Relaxed structures: AlAs

Films of AlAs with (110) faces were cut to different thicknesses. Each has the bulk's composition, and bare surfaces. The in-plane lattice was held at the bulk's, and all atoms relaxed.

The (110) surface of AlAs (F-43m), 12.2 Å film, relaxed in PBE (GPAW):
12
Lattice="5.7359 0 0 0 4.0559 0 0 0 23.1333" pbc="T T F"
As 1.362 0 6.264
Al 2.525 2.028 7.001
Al 0.121 0 8.419
As 4.418 2.028 8.553
As 1.515 0 10.508
Al 2.965 2.028 10.592
Al 0.097 0 12.541
As 4.383 2.028 12.625
As 1.55 0 14.58
Al 2.989 2.028 14.715
Al 5.393 0 16.132
As 4.23 2.028 16.869
